Relaxed structures: Ba2InSbSe5

In Ba2InSbSe5, every Se atom was replaced by S or Te. Each began in the structure of Ba2InSbSe5, and the atoms and the lattice relaxed within its symmetry.

Ba2InSbS5 (Cmc21), held on the lattice of Ba2InSbSe5, relaxed in PBEsol (Quantum ESPRESSO):
{"group": "Cmc2_1", "cell": {"a": 4.283, "b": 18.903, "c": 13.0}, "sites": [["Ba", "4a", 0, 0.1134, 0.185], ["Ba", "4a", 0, 0.1276, 0.8055], ["In", "4a", 0, 0.4385, 0.9482], ["S", "4a", 0, 0.0444, 0.5516], ["S", "4a", 0, 0.282, 0.1613], ["S", "4a", 0, 0.314, 0.8765], ["S", "4a", 0, 0.3489, 0.5], ["S", "4a", 0, 0.4987, 0.2826], ["Sb", "4a", 0, 0.2183, 0.5242]]}
